Relaxed structures: TiPd3

Films of TiPd3 with (100) faces were cut to different thicknesses. Each has the bulk's composition, and bare surfaces. The in-plane lattice was held at the bulk's, and all atoms relaxed.

The (100) surface of TiPd3 (I4/mmm), 3.9 Å film, relaxed in r2SCAN:
8
Lattice="7.7843 0 0 0 3.9053 0 0 0 14.9372" pbc="T T F"
Pd 0 1.953 6.307
Pd 2.166 0 6.482
Pd 5.618 0 6.482
Ti 3.892 1.953 7.019
Ti 0 0 7.918
Pd 1.726 1.953 8.455
Pd 6.058 1.953 8.455
Pd 3.892 0 8.63

The (100) surface of TiPd3 (I4/mmm), 3.9 Å film, relaxed in PBEsol:
8
Lattice="7.7484 0 0 0 3.8744 0 0 0 14.9372" pbc="T T F"
Pd 0 1.937 6.355
Pd 2.12 0 6.488
Pd 5.628 0 6.488
Ti 3.874 1.937 6.976
Ti 0 0 7.961
Pd 1.754 1.937 8.449
Pd 5.994 1.937 8.449
Pd 3.874 0 8.582

The (100) surface of TiPd3 (I4/mmm), 3.9 Å film, relaxed in r2SCAN+rVV10:
8
Lattice="7.7561 0 0 0 3.8905 0 0 0 14.9372" pbc="T T F"
Pd 0 1.945 6.317
Pd 2.152 0 6.478
Pd 5.604 0 6.478
Ti 3.878 1.945 7.004
Ti 0 0 7.934
Pd 1.726 1.945 8.459
Pd 6.03 1.945 8.459
Pd 3.878 0 8.62

The (100) surface of TiPd3 (I4/mmm), 5.8 Å film, relaxed in r2SCAN:
12
Lattice="7.7843 0 0 0 3.9053 0 0 0 16.8744" pbc="T T F"
Pd 2.081 0 6.449
Pd 5.704 0 6.449
Pd 0 1.953 6.536
Ti 3.892 1.953 6.672
Ti 0 0 8.437
Pd 3.892 0 8.437
Pd 1.967 1.953 8.437
Pd 5.817 1.953 8.437
Ti 3.892 1.953 10.202
Pd 0 1.953 10.339
Pd 2.081 0 10.425
Pd 5.704 0 10.425

The (100) surface of TiPd3 (I4/mmm), 5.8 Å film, relaxed in PBEsol:
12
Lattice="7.7484 0 0 0 3.8744 0 0 0 16.8744" pbc="T T F"
Pd 2.046 0 6.482
Pd 5.703 0 6.482
Pd 0 1.937 6.557
Ti 3.874 1.937 6.67
Ti 0 0 8.437
Pd 3.874 0 8.437
Pd 1.967 1.937 8.437
Pd 5.781 1.937 8.437
Ti 3.874 1.937 10.204
Pd 0 1.937 10.318
Pd 2.046 0 10.393
Pd 5.703 0 10.393

The (100) surface of TiPd3 (I4/mmm), 5.8 Å film, relaxed in r2SCAN+rVV10:
12
Lattice="7.7561 0 0 0 3.8905 0 0 0 16.8744" pbc="T T F"
Pd 2.067 0 6.454
Pd 5.689 0 6.454
Pd 0 1.945 6.536
Ti 3.878 1.945 6.668
Ti 0 0 8.437
Pd 3.878 0 8.437
Pd 1.959 1.945 8.437
Pd 5.797 1.945 8.437
Ti 3.878 1.945 10.207
Pd 0 1.945 10.338
Pd 2.067 0 10.42
Pd 5.689 0 10.42

The (100) surface of TiPd3 (I4/mmm), 7.7 Å film, relaxed in r2SCAN:
16
Lattice="7.7843 0 0 0 3.9053 0 0 0 18.8116" pbc="T T F"
Pd 2.095 0 6.445
Pd 5.689 0 6.445
Pd 0 1.953 6.482
Ti 3.892 1.953 6.742
Ti 0 0 8.31
Pd 1.95 1.953 8.429
Pd 5.835 1.953 8.429
Pd 3.892 0 8.461
Pd 1.942 0 10.383
Pd 5.842 0 10.383
Pd 0 1.953 10.351
Ti 3.892 1.953 10.502
Ti 0 0 12.07
Pd 3.892 0 12.33
Pd 1.797 1.953 12.367
Pd 5.987 1.953 12.367

The (100) surface of TiPd3 (I4/mmm), 7.7 Å film, relaxed in PBEsol:
16
Lattice="7.7484 0 0 0 3.8744 0 0 0 18.8116" pbc="T T F"
Pd 2.061 0 6.482
Pd 5.688 0 6.482
Pd 0 1.937 6.507
Ti 3.874 1.937 6.743
Ti 0 0 8.323
Pd 1.942 1.937 8.44
Pd 5.806 1.937 8.44
Pd 3.874 0 8.455
Pd 1.932 0 10.372
Pd 5.816 0 10.372
Pd 0 1.937 10.357
Ti 3.874 1.937 10.489
Ti 0 0 12.069
Pd 3.874 0 12.304
Pd 1.814 1.937 12.329
Pd 5.935 1.937 12.329

The (100) surface of TiPd3 (I4/mmm), 7.7 Å film, relaxed in r2SCAN+rVV10:
16
Lattice="7.7561 0 0 0 3.8905 0 0 0 18.8116" pbc="T T F"
Pd 2.083 0 6.453
Pd 5.674 0 6.453
Pd 0 1.945 6.487
Ti 3.878 1.945 6.738
Ti 0 0 8.317
Pd 1.942 1.945 8.433
Pd 5.814 1.945 8.433
Pd 3.878 0 8.462
Pd 0 1.945 10.35
Pd 1.936 0 10.379
Pd 5.82 0 10.379
Ti 3.878 1.945 10.495
Ti 0 0 12.074
Pd 3.878 0 12.324
Pd 1.795 1.945 12.359
Pd 5.961 1.945 12.359

The (100) surface of TiPd3 (I4/mmm), 9.7 Å film, relaxed in r2SCAN:
20
Lattice="7.7843 0 0 0 3.9053 0 0 0 20.7488" pbc="T T F"
Pd 2.077 0 6.444
Pd 5.707 0 6.444
Pd 0 1.953 6.491
Ti 3.892 1.953 6.71
Ti 0 0 8.366
Pd 3.892 0 8.428
Pd 1.948 1.953 8.431
Pd 5.837 1.953 8.431
Pd 1.933 0 10.374
Pd 5.851 0 10.374
Pd 0 1.953 10.374
Ti 3.892 1.953 10.374
Pd 3.892 0 12.321
Pd 1.948 1.953 12.318
Pd 5.837 1.953 12.318
Ti 0 0 12.383
Ti 3.892 1.953 14.039
Pd 2.077 0 14.305
Pd 5.707 0 14.305
Pd 0 1.953 14.257

The (100) surface of TiPd3 (I4/mmm), 9.7 Å film, relaxed in PBEsol:
20
Lattice="7.7484 0 0 0 3.8744 0 0 0 20.7488" pbc="T T F"
Pd 2.039 0 6.49
Pd 5.709 0 6.49
Pd 0 1.937 6.526
Ti 3.874 1.937 6.717
Ti 0 0 8.385
Pd 3.874 0 8.428
Pd 1.944 1.937 8.45
Pd 5.805 1.937 8.45
Pd 1.931 0 10.374
Pd 5.817 0 10.374
Pd 0 1.937 10.374
Ti 3.874 1.937 10.374
Pd 3.874 0 12.321
Pd 1.944 1.937 12.299
Pd 5.805 1.937 12.299
Ti 0 0 12.364
Ti 3.874 1.937 14.031
Pd 0 1.937 14.223
Pd 2.039 0 14.259
Pd 5.709 0 14.259

The (100) surface of TiPd3 (I4/mmm), 9.7 Å film, relaxed in r2SCAN+rVV10:
20
Lattice="7.7561 0 0 0 3.8905 0 0 0 20.7488" pbc="T T F"
Pd 2.064 0 6.455
Pd 5.692 0 6.455
Pd 0 1.945 6.499
Ti 3.878 1.945 6.709
Ti 0 0 8.374
Pd 3.878 0 8.432
Pd 1.94 1.945 8.438
Pd 5.816 1.945 8.438
Pd 1.928 0 10.374
Pd 5.828 0 10.374
Pd 0 1.945 10.374
Ti 3.878 1.945 10.374
Pd 3.878 0 12.317
Pd 1.94 1.945 12.311
Pd 5.816 1.945 12.311
Ti 0 0 12.375
Ti 3.878 1.945 14.04
Pd 0 1.945 14.25
Pd 2.064 0 14.294
Pd 5.692 0 14.294
